Relaxed structures: Sc3C2Sb

One point defect at a time was put into Sc3C2Sb: C vacancy; Sc vacancy (6-fold site); Sb vacancy. The perfect cell has 36 atoms. Its lattice was held, and the atoms relaxed.

Sc3C2Sb (P63/mmc), relaxed in r2SCAN+rVV10:
{"group": "P6_3/mmc", "cell": {"a": 3.35, "c": 20.248}, "sites": [["C", "4f", "1/3", "2/3", 0.5709], ["Sb", "2b", 0, 0, 0.25], ["Sc", "2a", 0, 0, 0], ["Sc", "4f", "1/3", "2/3", 0.1237]]}

A neutral C vacancy in Sc3C2Sb (P63/mmc), 36-atom cell, relaxed in r2SCAN:
{"group": "P31m", "cell": {"a": 5.817, "c": 20.339}, "sites": [["C", "1a", 0, 0, 0.0716], ["C", "2b", "1/3", "2/3", 0.0713], ["C", "2b", "1/3", "2/3", 0.4285], ["C", "3c", 0, 0.6672, 0.5691], ["C", "3c", 0, 0.6675, 0.9287], ["Sb", "3c", 0, 0.308, 0.2523], ["Sb", "3c", 0, 0.3501, 0.7484], ["Sc", "1a", 0, 0, 0.6246], ["Sc", "1a", 0, 0, 0.8758], ["Sc", "2b", "1/3", "2/3", 0.6258], ["Sc", "2b", "1/3", "2/3", 0.8765], ["Sc", "3c", 0, 0.3329, 0.9997], ["Sc", "3c", 0, 0.3479, 0.504], ["Sc", "3c", 0, 0.645, 0.373], ["Sc", "3c", 0, 0.6659, 0.1231]]}

A neutral C vacancy in Sc3C2Sb (P63/mmc), 36-atom cell, relaxed in PBEsol:
{"group": "P31m", "cell": {"a": 5.755, "c": 20.129}, "sites": [["C", "1a", 0, 0, 0.0715], ["C", "2b", "1/3", "2/3", 0.0716], ["C", "2b", "1/3", "2/3", 0.4283], ["C", "3c", 0, 0.6666, 0.5688], ["C", "3c", 0, 0.6667, 0.9293], ["Sb", "3c", 0, 0.3195, 0.2516], ["Sb", "3c", 0, 0.3358, 0.7488], ["Sc", "1a", 0, 0, 0.6244], ["Sc", "1a", 0, 0, 0.8755], ["Sc", "2b", "1/3", "2/3", 0.626], ["Sc", "2b", "1/3", "2/3", 0.8756], ["Sc", "3c", 0, 0.3332, 0.0003], ["Sc", "3c", 0, 0.3476, 0.5033], ["Sc", "3c", 0, 0.6468, 0.3716], ["Sc", "3c", 0, 0.6663, 0.125]]}

A neutral C vacancy in Sc3C2Sb (P63/mmc), 36-atom cell, relaxed in r2SCAN+rVV10:
{"group": "P31m", "cell": {"a": 5.802, "c": 20.248}, "sites": [["C", "1a", 0, 0, 0.0717], ["C", "2b", "1/3", "2/3", 0.0715], ["C", "2b", "1/3", "2/3", 0.4283], ["C", "3c", 0, 0.6673, 0.5692], ["C", "3c", 0, 0.6675, 0.9287], ["Sb", "3c", 0, 0.311, 0.2519], ["Sb", "3c", 0, 0.3491, 0.7486], ["Sc", "1a", 0, 0, 0.625], ["Sc", "1a", 0, 0, 0.8752], ["Sc", "2b", "1/3", "2/3", 0.6261], ["Sc", "2b", "1/3", "2/3", 0.8759], ["Sc", "3c", 0, 0.3329, 0.9998], ["Sc", "3c", 0, 0.3475, 0.5038], ["Sc", "3c", 0, 0.6462, 0.3725], ["Sc", "3c", 0, 0.6659, 0.1239]]}

A neutral Sc vacancy (6-fold site) in Sc3C2Sb (P63/mmc), 36-atom cell, relaxed in r2SCAN:
{"group": "P-31m", "cell": {"a": 5.817, "c": 20.339}, "sites": [["C", "6k", 0, 0.3332, 0.5711], ["C", "6k", 0, 0.3501, 0.9286], ["Sb", "2e", 0, 0, 0.2489], ["Sb", "4h", "1/3", "2/3", 0.2475], ["Sc", "1b", 0, 0, 0.5], ["Sc", "2c", "1/3", "2/3", 0], ["Sc", "2d", "1/3", "2/3", 0.5], ["Sc", "6k", 0, 0.323, 0.1203], ["Sc", "6k", 0, 0.3336, 0.3766]]}

A neutral Sc vacancy (6-fold site) in Sc3C2Sb (P63/mmc), 36-atom cell, relaxed in PBEsol:
{"group": "P-31m", "cell": {"a": 5.755, "c": 20.129}, "sites": [["C", "6k", 0, 0.3332, 0.5709], ["C", "6k", 0, 0.353, 0.9285], ["Sb", "2e", 0, 0, 0.2495], ["Sb", "4h", "1/3", "2/3", 0.2476], ["Sc", "1b", 0, 0, 0.5], ["Sc", "2c", "1/3", "2/3", 0], ["Sc", "2d", "1/3", "2/3", 0.5], ["Sc", "6k", 0, 0.3221, 0.1219], ["Sc", "6k", 0, 0.3337, 0.3755]]}

A neutral Sc vacancy (6-fold site) in Sc3C2Sb (P63/mmc), 36-atom cell, relaxed in r2SCAN+rVV10:
{"group": "P-31m", "cell": {"a": 5.802, "c": 20.248}, "sites": [["C", "6k", 0, 0.3332, 0.5712], ["C", "6k", 0, 0.3495, 0.9286], ["Sb", "2e", 0, 0, 0.2489], ["Sb", "4h", "1/3", "2/3", 0.2474], ["Sc", "1b", 0, 0, 0.5], ["Sc", "2c", "1/3", "2/3", 0], ["Sc", "2d", "1/3", "2/3", 0.5], ["Sc", "6k", 0, 0.3234, 0.1209], ["Sc", "6k", 0, 0.3336, 0.376]]}

A neutral Sb vacancy in Sc3C2Sb (P63/mmc), 36-atom cell, relaxed in r2SCAN:
{"group": "P-62m", "cell": {"a": 5.817, "c": 20.339}, "sites": [["C", "6i", 0, 0.331, 0.3234], ["C", "6i", 0, 0.6662, 0.181], ["Sb", "1a", 0, 0, 0], ["Sb", "2c", "1/3", "2/3", 0], ["Sb", "2d", "1/3", "2/3", 0.5], ["Sc", "2e", 0, 0, 0.2524], ["Sc", "4h", "1/3", "2/3", 0.2515], ["Sc", "6i", 0, 0.333, 0.1288], ["Sc", "6i", 0, 0.6598, 0.3747]]}

A neutral Sb vacancy in Sc3C2Sb (P63/mmc), 36-atom cell, relaxed in PBEsol:
{"group": "P-62m", "cell": {"a": 5.755, "c": 20.129}, "sites": [["C", "6i", 0, 0.3312, 0.3231], ["C", "6i", 0, 0.6664, 0.181], ["Sb", "1a", 0, 0, 0], ["Sb", "2c", "1/3", "2/3", 0], ["Sb", "2d", "1/3", "2/3", 0.5], ["Sc", "2e", 0, 0, 0.2521], ["Sc", "4h", "1/3", "2/3", 0.2515], ["Sc", "6i", 0, 0.3332, 0.1274], ["Sc", "6i", 0, 0.6611, 0.3758]]}

A neutral Sb vacancy in Sc3C2Sb (P63/mmc), 36-atom cell, relaxed in r2SCAN+rVV10:
{"group": "P-62m", "cell": {"a": 5.802, "c": 20.248}, "sites": [["C", "6i", 0, 0.3311, 0.3235], ["C", "6i", 0, 0.6663, 0.1808], ["Sb", "1a", 0, 0, 0], ["Sb", "2c", "1/3", "2/3", 0], ["Sb", "2d", "1/3", "2/3", 0.5], ["Sc", "2e", 0, 0, 0.2524], ["Sc", "4h", "1/3", "2/3", 0.2515], ["Sc", "6i", 0, 0.3331, 0.1281], ["Sc", "6i", 0, 0.6602, 0.3754]]}
